Crystal record: La2Pt4Ga3Al3 (P6/mmm)

La2Pt4Ga3Al3 was derived from La2Pd4Ga3Al3 (P6/mmm; itself made from LaPd2Al3 by substitution) by replacing Pd by Pt.

VASP relaxed the cell in PBEsol, with PBE PAW potentials (Al, Ga_d, La, Pt), a 450 eV cutoff, Gaussian smearing of 0.1 eV. A copy was also relaxed with the machine-learned potential PET-MAD-S 1.6.

Computing times, on virtual CPUs of a shared server
Method | k-points | One run
PBEsol (VASP) | 7×7×4 | 3 min on 2 CPUs
revTPSS (VASP) | 7×7×4 | 5.1 min on 4 CPUs
PET-MAD-S 1.6 | n/a | under 1 s on 1 CPU
One run is the wall time to compute the 12-atom cell from scratch, at fixed geometry with those k-points, plus any analysis of its bands, orbitals and charges, which differs between methods.

The density of states is a broadened average over interpolated bands, and can be 20% or more from the value at the Fermi level itself.

{"space_group": "P6/mmm (No. 191)", "abc_angstrom": [5.467, 5.467, 8.422], "angles": [90, 90, 120], "sites": [["Al", "3g", 0, 0.5, 0.5], ["Ga", "3f", 0, 0.5, 0], ["Pt", "4h", 0.3333, 0.6667, 0.2619], ["La", "2e", 0, 0, 0.2324]]}

At 0 K, PET-MAD-S 1.6 finds no imaginary vibration in a supercell of 48 atoms.

Method | Formation energy (eV/atom) | Volume per atom (Å³) | Bulk modulus (GPa) | Density of states within 0.4 eV of E_F (states/eV per atom)
PBEsol | −0.922 | 18.16 | n/a | 0.42
PET-MAD-S 1.6 | −0.994 | 18.53 | 107 | n/a

It has no band gap in PBEsol.